Crystal record: Pt6GeSi2 (P-62m)

The starting structure is that of Pt2Si (P-62m), with 1/3 of the Si replaced by Ge in one ordered arrangement.

Method
Structure relaxed by PBEsol in the program VASP. Relaxed separately: the machine-learned potential PET-OMAD-S.

Computing times, on virtual CPUs of a shared server
Method | k-points | One run
PBEsol (VASP) | 5×5×9 | 95 s on 1 CPU
r2SCAN (VASP) | 5×5×9 | 2.1 min on 2 CPUs
PET-OMAD-S | n/a | under 1 s on 1 CPU
One run is the wall time to compute the 9-atom cell from scratch, at fixed geometry with those k-points, plus any analysis of its bands, orbitals and charges, which differs between methods.

A machine-learned potential finds that this structure, once disturbed, distorts and gains at least 8 meV per atom. The density of states is a broadened average over interpolated bands, and can be 20% or more from the value at the Fermi level itself.

Structure
The crystal is hexagonal (P-62m). Its primitive cell in POSCAR format:
Pt6GeSi2
1.0
6.6242 0 0
-3.3121 5.7367 0
0 0 3.4819
Si Ge Pt
2 1 6
Direct
0.6667 0.3333 0
0.3333 0.6667 0
0 0 0.5
0.6199 0 0.5
0.3801 0.3801 0.5
0 0.6199 0.5
0 0.2909 0
0.7091 0.7091 0
0.2909 0 0

Stability
At 0 K, PET-OMAD-S finds a vibration that is very soft or unstable.

Properties
Property | Method and value
Formation energy (eV/atom) | PBEsol gives −0.555, PET-OMAD-S gives −0.559
Volume per atom (Å³) | PBEsol gives 14.70, PET-OMAD-S gives 14.64
Bulk modulus (GPa) | PET-OMAD-S gives 210
Density of states at E_F (states/eV per atom) | PBEsol gives 0.20

It has no band gap in PBEsol.